Computed properties of TaNbMo2Se8 (Pmm2)

TaNbMo2Se8 was modelled from TaNbW2Se8 (Pmm2; itself made from NbWSe4 by substitution) by replacing W by Mo.

rev-vdW-DF2: plane-wave DFT (VASP), gave the structure

Computing times, on virtual CPUs of a shared server
Method | k-points | One run
rev-vdW-DF2 (VASP) | 10×3×6 | 2.7 min on 8 CPUs
One run is the wall time to compute the 12-atom cell from scratch, at fixed geometry with those k-points, plus any analysis of its bands, orbitals and charges, which differs between methods.

The density of states is a broadened average over interpolated bands, and can be 20% or more from the value at the Fermi level itself.

Property | rev-vdW-DF2
Formation energy (eV/atom) | −0.751
Volume per atom (Å³) | 21.25
Density of states within 0.4 eV of E_F (states/eV per atom) | 0.38

It has no band gap in rev-vdW-DF2, and the states at the Fermi level are mainly Nb d, Ta d and Se p. The tight-binding model GFN1-xTB disagrees on the volume per atom, giving 19.03 Å³.

At 0 K, local-orbital optB88-vdW in the program CP2K finds no imaginary vibration at the zone centre.

{"space_group": "Pmm2 (No. 25)", "abc_angstrom": [3.374, 12.909, 5.854], "angles": [90, 90, 90], "sites": [["Se", "2h", 0.5, 0.3692, 0.1672], ["Se", "2g", 0, 0.1279, 0.9998], ["Se", "2g", 0, 0.3664, 0.6671], ["Se", "2h", 0.5, 0.1278, 0.4996], ["Nb", "1d", 0.5, 0.5, 0.5055], ["Ta", "1b", 0, 0.5, 0.9942], ["Mo", "1c", 0.5, 0, 0.1664], ["Mo", "1a", 0, 0, 0.6666]]}